Monoclinic Cu4Cd2SnSiS2Se6 from first principles

Cu4Cd2SnSiS2Se6 was modelled from Cu2CdSnSSe3 (Cm) by replacing 50% of the Sn by Si in an ordered pattern.

We optimised the atoms and lattice with plane-wave r2SCAN in VASP, keeping the symmetry. We then ran the hybrid HSE06 (VASP) on the result. For comparison we relaxed it with PBEsol (VASP).

Computing times, on virtual CPUs of a shared AMD EPYC server
Method | k-points | One run
r2SCAN (VASP) | 4×4×3 | not given
r2SCAN (GPAW) | 4×4×3 | 12 min on 8 CPUs
PBEsol (VASP) | 4×4×3 | not given
v2-sregTM (VASP) | 4×4×3 | not given
mBJ (VASP) | 4×4×3 | not given
HSE06 (VASP) | 2×2×2 | not given
N12-SX (VASP) | 2×2×2 | not given
One run is the wall time to compute the 16-atom cell from scratch, at fixed geometry with those k-points, plus any analysis of its bands, orbitals and charges, which differs between methods.

The formation energy's elemental references include the S8 molecule.

The crystal is monoclinic (Cm). Its primitive cell in extended XYZ format, in Å:
16
Lattice="0.0404 -4.0546 5.5187 0.0404 4.0546 5.5187 -8.0851 0 -0.0058" pbc="T T T"
S -0.235 0 1.299
S -4.029 0 6.688
Cu -3.953 1.929 5.515
Cu -0.046 -2.165 5.532
Cu -3.953 -1.929 5.515
Cu -0.046 2.165 5.532
Se -3.784 0 1.216
Se -7.945 0 6.61
Se -6.035 -2.09 4.298
Se -1.983 1.816 4.079
Se -6.035 2.09 4.298
Se -1.983 -1.816 4.079
Cd -6.071 0 2.666
Cd -1.973 0 8.175
Si -1.949 0 2.642
Sn -5.947 0 8.197

At 0 K, the machine-learned potential PET-OMAD-S+D3(BJ) finds no imaginary vibration in a supercell of 64 atoms. Its r2SCAN energy of mixing from Cu2CdSnSSe3 and Cu2CdSiSSe3 in the Cm structure is +9 meV/atom.

Property | r2SCAN | HSE06 | PBEsol
Band gap (eV) | 0.41 | 1.17 | 0.05
Formation energy (eV/atom) | −0.484 | n/a | −0.376
Volume per atom (Å³) | 22.61 | n/a | 22.16
Harmonic-mean electron mass (m_e) | 0.082 | n/a | n/a

In r2SCAN the gap is direct in this ordered cell; the valence edge is mainly Cu d and Se p.